Relaxed structures: HfTaSnS6

In HfTaSnS6 at 4 GPa, every Hf atom was replaced by Ti or Zr. Each began in the structure of HfTaSnS6, and the atoms and the lattice relaxed at 4 GPa within its symmetry.

TiTaSnS6 (P3m1), at 4 GPa, relaxed in PBE+D3(BJ) (VASP):
{"group": "P3m1", "cell": {"a": 3.408, "c": 16.333}, "sites": [["S", "1b", "1/3", "2/3", 0.083], ["S", "1b", "1/3", "2/3", 0.4268], ["S", "1b", "1/3", "2/3", 0.7624], ["S", "1c", "2/3", "1/3", 0.2365], ["S", "1c", "2/3", "1/3", 0.5791], ["S", "1c", "2/3", "1/3", 0.9122], ["Sn", "1a", 0, 0, 0.3313], ["Ta", "1a", 0, 0, 0.6708], ["Ti", "1a", 0, 0, 0.9979]]}

ZrTaSnS6 (P3m1), at 4 GPa, relaxed in PBE+D3(BJ) (VASP):
{"group": "P3m1", "cell": {"a": 3.487, "c": 16.438}, "sites": [["S", "1b", "1/3", "2/3", 0.0903], ["S", "1b", "1/3", "2/3", 0.428], ["S", "1b", "1/3", "2/3", 0.7556], ["S", "1c", "2/3", "1/3", 0.2426], ["S", "1c", "2/3", "1/3", 0.578], ["S", "1c", "2/3", "1/3", 0.9056], ["Sn", "1a", 0, 0, 0.3351], ["Ta", "1a", 0, 0, 0.6668], ["Zr", "1a", 0, 0, 0.9981]]}
